Crystal record: Zr2Ti2CN3 (R3m)

The starting structure is that of Zr4CN3 (R-3m), with 1/2 of the Zr replaced by Ti in one ordered arrangement.

Structure relaxed by r2SCAN in the program VASP. Relaxed separately: PBEsol (VASP) and the machine-learned potential PET-OMAD-S.

Computing times, on virtual CPUs of a shared AMD EPYC server
Method | k-points | One run
r2SCAN (VASP) | 14×14×14 | 3.7 min on 8 CPUs
PBEsol (VASP) | 14×14×14 | 3.1 min on 6 CPUs
TPSS (VASP) | 14×14×14 | 8.3 min on 4 CPUs
PET-OMAD-S | n/a | under 1 s on 1 CPU
One run is the wall time to compute the 8-atom cell from scratch, at fixed geometry with those k-points, plus any analysis of its bands, orbitals and charges, which differs between methods.

The formation energy's elemental references include diamond-cubic C. The density of states is a broadened average over interpolated bands, and can be 20% or more from the value at the Fermi level itself.

Property | r2SCAN | PBEsol | PET-OMAD-S
Formation energy (eV/atom) | −1.722 | −1.668 | −1.687
Volume per atom (Å³) | 11.03 | 10.77 | 10.74
Bulk modulus (GPa) | n/a | n/a | 238
Density of states at E_F (states/eV per atom) | 0.34 | 0.34 | n/a

It has no band gap in r2SCAN, and the states at the Fermi level are mainly Ti d and Zr d.

At 0 K, PET-OMAD-S finds no imaginary vibration in a supercell of 32 atoms.

data_Zr2Ti2CN3
_symmetry_space_group_name_H-M 'R3m'
_symmetry_Int_Tables_number 160
_cell_length_a 3.152
_cell_length_b 3.152
_cell_length_c 30.767
_cell_angle_alpha 90
_cell_angle_beta 90
_cell_angle_gamma 120
loop_
_atom_site_label
_atom_site_fract_x
_atom_site_fract_y
_atom_site_fract_z
C1 0 0 0.0029
N1 0 0 0.749
N2 0 0 0.5025
N3 0 0 0.2463
Ti1 0 0 0.8741
Ti2 0 0 0.3745
Zr1 0 0 0.1256
Zr2 0 0 0.6251